Bi4PO4Cl (C2/m)

The starting structure is that of Bi2O2Se (I4/mmm), with Se replaced by equal parts of P and Cl in one ordered arrangement.

Method
PBE: plane-wave DFT (GPAW), gave the structure
SevenNet-l3i5: machine-learned potential, relaxed for itself

Computing times, on virtual CPUs of a shared server
Method | k-points | One run
PBE (GPAW) | 7×7×3 | 4.4 min on 6 CPUs
SevenNet-l3i5 | n/a | under 1 s on 1 CPU
One run is the wall time to compute the 10-atom cell from scratch, at fixed geometry with those k-points, plus any analysis of its bands, orbitals and charges, which differs between methods.

Spin-orbit coupling is left out of the properties listed below, though the crystal holds Bi. The formation energy's elemental references include orthorhombic P.

Properties
Property | PBE | SevenNet-l3i5
Band gap (eV) | 0.45 | n/a
Formation energy (eV/atom) | −0.904 | −0.930
Volume per atom (Å³) | 19.47 | 19.48
Bulk modulus (GPa) | 47 | 45
Harmonic-mean electron mass (m_e) | 0.199 | n/a
Harmonic-mean hole mass (m_e) | 0.57 | n/a
Shear modulus (GPa) | 32 | 24
Highest TO phonon at Γ (cm⁻¹) | 465 | 466

In PBE the gap is direct; the valence edge is mainly P p and O p; the conduction edge is mainly Bi p.

Stability
At 0 K, PBE finds it unstable, with imaginary vibration at the zone centre (down to 32i cm⁻¹).

Structure
The crystal is monoclinic, C2/m (No. 12), with a = 12.603 Å, b = 3.880 Å, c = 8.140 Å, β = 102.0°. Its sites are O 4i (0.7472, 0, 0.115), 4i (0.2531, 0, 0.376); P 2c (0, 0, 1/2); Cl 2a (0, 0, 0); Bi 4i (0.3418, 0, 0.158), 4i (0.3671, 0, 0.622).